Ru2NiPtO8 (Immm)

This crystal was modelled from RuPdO4 (Cmmm) by replacing 50% of the Pd by Pt in an ordered pattern, then replacing Pd by Ni.

Structure relaxed by PBEsol in a DFT program. Relaxed separately: the machine-learned potential PET-OMat-S, r2SCAN and the hybrid HSE06.

Computing times, on virtual CPUs of a shared AMD EPYC server
Method | k-points | One run
PBEsol | 7×7×7 | 70 s on 1 CPU
r2SCAN | 7×7×7 | 88 s on 1 CPU
HSE06 | 7×7×7 | 63 s on 12 CPUs
PET-OMat-S | n/a | under 1 s on 1 CPU
One run is the wall time to compute the 12-atom cell from scratch, at fixed geometry with those k-points, plus any analysis of its bands, orbitals and charges, which differs between methods.

PBEsol often misses the gap of magnetic compounds like this one. HSE06 tends to make a metal's bands too wide and its moments too large, so a GGA is often nearer to measurement. The density of states is a broadened average over interpolated bands, and can be 20% or more from the value at the Fermi level itself. Bulk Ru2NiPtO8 was computed with parallel spins. At its relaxed geometry under PBEsol, the lower of two antiparallel starts ends within 15 meV per magnetic atom, so the true order is left open.

data_Ru2NiPtO8
_symmetry_space_group_name_H-M 'Immm'
_symmetry_Int_Tables_number 71
_cell_length_a 6.16
_cell_length_b 6.248
_cell_length_c 6.332
_cell_angle_alpha 90
_cell_angle_beta 90
_cell_angle_gamma 90
loop_
_atom_site_label
_atom_site_fract_x
_atom_site_fract_y
_atom_site_fract_z
O1 0.2532 0.1975 0
O2 0 0.5 0.1921
O3 0 0 0.3095
Ru1 0.2471 0.5 0
Pt1 0 0 0
Ni1 0.5 0 0

Property | PBEsol | PET-OMat-S | r2SCAN | HSE06
Formation energy (eV/atom) | −0.912 | n/a | −1.010 | n/a
Spin moment per atom (μB) | 0.11 | n/a | 0.13 | 0.17
Volume per atom (Å³) | 10.15 | 10.76 | 10.33 | n/a
Bulk modulus (GPa) | 235 | 204 | n/a | n/a
Density of states within 0.4 eV of E_F (states/eV per atom) | 0.56 | n/a | 0.45 | n/a
Shear modulus (GPa) | 88 | 92 | n/a | n/a

It has no band gap in PBEsol, and the states at the Fermi level are mainly O p and Ru d. PBEsol+DMFT in the program w2dynamics has no result, as its moments came out too far above those with which the cell was relaxed.

At 0 K, PBEsol finds no imaginary vibration at the zone centre.